Relaxed structures: Zn7Ga3

One point defect at a time was put into Zn7Ga3: Zn vacancy (site 2 of 4); Ga-on-Zn antisite (site 3 of 4). The perfect cell has 30 atoms. Its lattice was held, and the atoms relaxed.

Zn7Ga3 (P-1), relaxed in r2SCAN:
{"group": "P-1", "cell": {"a": 3.826, "b": 4.974, "c": 8.558, "alpha": 81.83, "beta": 77.08, "gamma": 90.0}, "sites": [["Ga", "1c", 0, 0.5, 0], ["Ga", "2i", 0.1889, 0.0942, 0.6198], ["Zn", "1a", 0, 0, 0], ["Zn", "2i", 0.2018, 0.6012, 0.5973], ["Zn", "2i", 0.401, 0.6984, 0.1988], ["Zn", "2i", 0.4048, 0.2025, 0.1916]]}

A neutral Zn vacancy (site 2 of 4) in Zn7Ga3 (P-1), 30-atom cell, relaxed in r2SCAN:
29
Lattice="-0.7751 -3.8262 4.913 -8.3406 1.9131 -0.0845 0.775 -7.6525 -4.9131" pbc="T T T"
Zn -0.976 -5.749 -3.935
Zn -6.11 -3.865 -3.496
Zn -2.95 -7.752 -2.978
Ga 0.359 -7.671 -2.462
Ga -7.906 -1.902 -2.523
Zn -4.659 -5.784 -2.073
Zn -4.723 -1.888 -1.967
Zn -1.45 -9.606 -1.501
Zn -1.471 -5.771 -1.504
Zn -6.543 -7.645 -1.061
Zn -6.522 -3.819 -1.056
Zn -6.493 -0.006 -1.05
Ga -3.238 -7.735 -0.518
Ga -3.144 -3.798 -0.507
Zn -8.297 -5.72 -0.073
Zn -8.309 1.873 -0.088
Zn -0.048 -3.801 0
Ga -5.149 -9.553 0.264
Ga -5.188 -5.747 0.418
Ga -5.175 -1.93 0.58
Zn -1.832 -5.753 0.966
Zn -1.835 -1.867 0.964
Zn -6.876 -3.801 1.418
Zn -6.828 -0.014 1.432
Zn -3.636 -7.634 1.942
Zn -3.732 -3.783 1.924
Ga -8.585 -1.906 2.386
Zn -2.195 -5.669 3.416
Ga -4.084 -3.719 4.375

A neutral Zn vacancy (site 2 of 4) in Zn7Ga3 (P-1), 30-atom cell, relaxed in PBEsol:
29
Lattice="-0.799 -3.7968 4.9913 -8.0746 1.8962 -0.0049 0.7963 -7.592 -4.9906" pbc="T T T"
Zn -0.927 -5.722 -3.989
Zn -5.887 -3.809 -3.482
Zn -2.78 -7.637 -2.996
Ga -7.67 -5.71 -2.5
Ga -7.667 -1.896 -2.489
Zn -4.505 -5.727 -2.064
Zn -4.56 -1.867 -1.936
Zn -1.39 -9.527 -1.511
Zn -1.407 -5.722 -1.511
Zn -6.322 -7.585 -1.01
Zn -6.299 -3.787 -0.998
Zn -6.287 -0.011 -1
Ga -3.146 -7.674 -0.515
Ga -3.083 -3.779 -0.504
Zn -8.063 -5.682 0.002
Zn -0.013 -3.777 0.005
Zn -8.059 1.859 -0.009
Ga -5.012 -9.48 0.323
Ga -5.006 -5.703 0.488
Ga -4.992 -1.916 0.676
Zn -1.776 -5.702 0.993
Zn -1.782 -1.86 0.991
Zn -6.672 -3.78 1.517
Zn -6.625 -0.019 1.525
Zn -3.532 -7.588 1.994
Zn -3.563 -3.777 1.993
Ga -8.376 -1.89 2.5
Zn -2.18 -5.645 3.485
Ga -4.008 -3.701 4.461

A neutral Ga-on-Zn antisite (site 3 of 4) in Zn7Ga3 (P-1), 30-atom cell, relaxed in r2SCAN:
30
Lattice="-0.7751 -3.8262 4.913 -8.3406 1.9131 -0.0845 0.775 -7.6525 -4.9131" pbc="T T T"
Zn -0.931 -5.757 -3.936
Zn -2.997 -7.532 -3.014
Zn -2.776 -3.883 -2.965
Ga -7.844 -5.727 -2.526
Zn -4.697 -5.636 -2.011
Zn -4.644 -1.997 -2.002
Ga -1.562 -9.542 -1.536
Zn -1.39 -5.788 -1.495
Zn -6.562 -7.663 -1.063
Zn -6.562 -3.786 -1.058
Zn -6.555 -0.02 -1.056
Ga -3.214 -7.58 -0.513
Ga -3.047 -3.836 -0.466
Ga -3.136 -0.081 -0.49
Zn -8.306 -5.719 -0.085
Zn -8.336 -1.936 -0.085
Zn -8.336 1.893 -0.088
Ga -5.261 -9.543 0.412
Ga -5.273 -5.737 0.411
Ga -5.226 -1.901 0.417
Zn -1.762 -5.743 0.975
Zn -1.653 -1.935 0.992
Zn -6.937 -7.624 1.405
Zn -6.887 -3.826 1.424
Zn -6.926 -0.017 1.41
Zn -3.822 -3.873 1.902
Ga -0.415 -7.622 2.449
Ga -8.66 -1.972 2.388
Zn -5.458 -1.897 2.908
Zn -2.227 -5.725 3.405

A neutral Ga-on-Zn antisite (site 3 of 4) in Zn7Ga3 (P-1), 30-atom cell, relaxed in PBEsol:
30
Lattice="-0.799 -3.7968 4.9913 -8.0746 1.8962 -0.0049 0.7963 -7.592 -4.9906" pbc="T T T"
Zn -0.928 -5.706 -3.974
Zn -2.793 -7.534 -3
Zn -2.712 -3.816 -2.985
Ga -7.616 -5.68 -2.495
Zn -4.549 -5.642 -2.007
Zn -4.548 -1.941 -2.001
Ga -1.433 -9.494 -1.521
Zn -1.352 -5.723 -1.492
Zn -6.321 -7.597 -1.011
Zn -6.341 -3.77 -1.007
Zn -6.33 -0.024 -1.001
Ga -3.117 -7.546 -0.488
Ga -3.02 -3.795 -0.477
Ga -3.115 -0.046 -0.485
Zn -8.049 -5.681 -0.001
Zn -0.007 -3.798 0
Zn -8.046 1.877 -0.002
Ga -5.015 -9.483 0.48
Ga -5.028 -5.693 0.477
Ga -4.998 -1.915 0.494
Zn -1.734 -5.691 1.005
Zn -1.695 -1.894 0.992
Zn -6.72 -7.576 1.487
Zn -6.685 -3.803 1.509
Zn -6.694 -0.011 1.5
Zn -3.608 -3.844 1.984
Ga -0.43 -7.578 2.492
Ga -8.425 -1.93 2.499
Zn -5.344 -1.897 2.991
Zn -2.183 -5.669 3.474
